Relaxed structures: MnCoNi6

A uniaxial stress strained MnCoNi6 along [001]. Positive strain is tensile. The atoms and the rest of the lattice relaxed, so that the only stress is the imposed one.

MnCoNi6 (P4/mmm), -2% uniaxial strain along [001], spin-polarized, relaxed in PBEsol (VASP):
{"group": "P4/mmm", "cell": {"a": 3.513, "c": 6.863}, "sites": [["Co", "1a", 0, 0, 0], ["Mn", "1b", 0, 0, 0.5], ["Ni", "1c", 0.5, 0.5, 0], ["Ni", "1d", 0.5, 0.5, 0.5], ["Ni", "4i", 0, 0.5, 0.2444]]}

MnCoNi6 (P4/mmm), -1% uniaxial strain along [001], spin-polarized, relaxed in PBEsol (VASP):
{"group": "P4/mmm", "cell": {"a": 3.499, "c": 6.933}, "sites": [["Co", "1a", 0, 0, 0], ["Mn", "1b", 0, 0, 0.5], ["Ni", "1c", 0.5, 0.5, 0], ["Ni", "1d", 0.5, 0.5, 0.5], ["Ni", "4i", 0, 0.5, 0.2444]]}

MnCoNi6 (P4/mmm), +1% uniaxial strain along [001], spin-polarized, relaxed in PBEsol (VASP):
{"group": "P4/mmm", "cell": {"a": 3.473, "c": 7.073}, "sites": [["Co", "1a", 0, 0, 0], ["Mn", "1b", 0, 0, 0.5], ["Ni", "1c", 0.5, 0.5, 0], ["Ni", "1d", 0.5, 0.5, 0.5], ["Ni", "4i", 0, 0.5, 0.2444]]}

MnCoNi6 (P4/mmm), +2% uniaxial strain along [001], spin-polarized, relaxed in PBEsol (VASP):
{"group": "P4/mmm", "cell": {"a": 3.461, "c": 7.143}, "sites": [["Co", "1a", 0, 0, 0], ["Mn", "1b", 0, 0, 0.5], ["Ni", "1c", 0.5, 0.5, 0], ["Ni", "1d", 0.5, 0.5, 0.5], ["Ni", "4i", 0, 0.5, 0.2443]]}

MnCoNi6 (P4/mmm), +2% uniaxial strain along [001], other dimensions held, spin-polarized, relaxed in PBEsol (VASP):
{"group": "P4/mmm", "cell": {"a": 3.486, "c": 7.143}, "sites": [["Co", "1a", 0, 0, 0], ["Mn", "1b", 0, 0, 0.5], ["Ni", "1c", 0.5, 0.5, 0], ["Ni", "1d", 0.5, 0.5, 0.5], ["Ni", "4i", 0, 0.5, 0.2441]]}
